Relaxed structures: W2TiMoSe8

Shear strain was applied to W2TiMoSe8 between [010] and [100]. The strain is the decrease of the right angle between them, in hundredths of a radian. Indices refer to the conventional cell of the ordered crystal (Pmm2). Only the atoms relaxed in the strained cells.

W2TiMoSe8 (Pmm2), relaxed in LDA (VASP):
{"group": "Pmm2", "cell": {"a": 3.277, "b": 12.603, "c": 5.716}, "sites": [["Mo", "1a", 0, 0, 0.3323], ["Se", "2g", 0, 0.1309, 0.6657], ["Se", "2g", 0, 0.372, 0.3336], ["Se", "2h", 0.5, 0.1311, 0.1663], ["Se", "2h", 0.5, 0.3665, 0.8316], ["Ti", "1b", 0, 0.5, 0.6815], ["W", "1c", 0.5, 0, 0.8341], ["W", "1d", 0.5, 0.5, 0.1579]]}

W2TiMoSe8 (Pmm2), +0.75% shear strain between [010] and [100], relaxed in r2SCAN+rVV10 (our DFT code):
{"group": "P2", "cell": {"a": 3.331, "b": 5.818, "c": 12.977, "beta": 90.43}, "sites": [["Mo", "1a", 0, 0.3316, 0], ["Se", "2e", 0.0034, 0.3324, 0.6238], ["Se", "2e", 0.0035, 0.6659, 0.1265], ["Se", "2e", 0.4964, 0.1653, 0.873], ["Se", "2e", 0.4965, 0.8328, 0.3701], ["Ti", "1b", 0, 0.6858, 0.5], ["W", "1c", 0.5, 0.8341, 0], ["W", "1d", 0.5, 0.1557, 0.5]]}

W2TiMoSe8 (Pmm2), +0.75% shear strain between [010] and [100], relaxed in rVV10 (our DFT code):
{"group": "P2", "cell": {"a": 3.381, "b": 5.902, "c": 13.026, "beta": 90.43}, "sites": [["Mo", "1a", 0, 0.3316, 0], ["Se", "2e", 0.0034, 0.3329, 0.6257], ["Se", "2e", 0.0036, 0.6659, 0.1284], ["Se", "2e", 0.4964, 0.1655, 0.8711], ["Se", "2e", 0.4965, 0.8321, 0.3686], ["Ti", "1b", 0, 0.6848, 0.5], ["W", "1c", 0.5, 0.8343, 0], ["W", "1d", 0.5, 0.1564, 0.5]]}

W2TiMoSe8 (Pmm2), +1.5% shear strain between [010] and [100], relaxed in r2SCAN+rVV10 (our DFT code):
{"group": "P2", "cell": {"a": 3.332, "b": 5.818, "c": 12.977, "beta": 90.86}, "sites": [["Mo", "1a", 0, 0.3311, 0], ["Se", "2e", 0.0067, 0.3329, 0.6238], ["Se", "2e", 0.0071, 0.6654, 0.1266], ["Se", "2e", 0.4929, 0.1648, 0.873], ["Se", "2e", 0.4929, 0.8333, 0.3701], ["Ti", "1b", 0, 0.6863, 0.5], ["W", "1c", 0.5, 0.8336, 0], ["W", "1d", 0.5, 0.1562, 0.5]]}

W2TiMoSe8 (Pmm2), +1.5% shear strain between [010] and [100], relaxed in rVV10 (our DFT code):
{"group": "P2", "cell": {"a": 3.381, "b": 5.902, "c": 13.026, "beta": 90.86}, "sites": [["Mo", "1a", 0, 0.3311, 0], ["Se", "2e", 0.0068, 0.3335, 0.6257], ["Se", "2e", 0.0071, 0.6653, 0.1284], ["Se", "2e", 0.4928, 0.165, 0.8711], ["Se", "2e", 0.4929, 0.8327, 0.3686], ["Ti", "1b", 0, 0.6853, 0.5], ["W", "1c", 0.5, 0.8338, 0], ["W", "1d", 0.5, 0.1569, 0.5]]}

W2TiMoSe8 (Pmm2), +2.25% shear strain between [010] and [100], relaxed in r2SCAN+rVV10 (our DFT code):
{"group": "P2", "cell": {"a": 3.332, "b": 5.818, "c": 12.978, "beta": 91.29}, "sites": [["Mo", "1a", 0, 0.3302, 0], ["Se", "2e", 0.0101, 0.3337, 0.6238], ["Se", "2e", 0.0106, 0.6646, 0.1266], ["Se", "2e", 0.4893, 0.1639, 0.873], ["Se", "2e", 0.4894, 0.8341, 0.3701], ["Ti", "1b", 0, 0.6872, 0.5], ["W", "1c", 0.5, 0.8328, 0], ["W", "1d", 0.5, 0.157, 0.5]]}

W2TiMoSe8 (Pmm2), +2.25% shear strain between [010] and [100], relaxed in rVV10 (our DFT code):
{"group": "P2", "cell": {"a": 3.381, "b": 5.902, "c": 13.026, "beta": 91.29}, "sites": [["Mo", "1a", 0, 0.3302, 0], ["Se", "2e", 0.0102, 0.3343, 0.6257], ["Se", "2e", 0.0107, 0.6645, 0.1284], ["Se", "2e", 0.4892, 0.1641, 0.8711], ["Se", "2e", 0.4894, 0.8335, 0.3686], ["Ti", "1b", 0, 0.6861, 0.5], ["W", "1c", 0.5, 0.8329, 0], ["W", "1d", 0.5, 0.1578, 0.5]]}

W2TiMoSe8 (Pmm2), +2.25% shear strain between [010] and [100], relaxed in LDA (VASP):
{"group": "P2", "cell": {"a": 3.277, "b": 5.716, "c": 12.604, "beta": 91.29}, "sites": [["Mo", "1a", 0, 0.331, 0], ["Se", "2e", 0.0103, 0.3349, 0.628], ["Se", "2e", 0.0108, 0.6644, 0.1309], ["Se", "2e", 0.4891, 0.1649, 0.8689], ["Se", "2e", 0.4894, 0.8328, 0.3665], ["Ti", "1b", 0, 0.6828, 0.5], ["W", "1c", 0.5, 0.8328, 0], ["W", "1d", 0.5, 0.1592, 0.5]]}
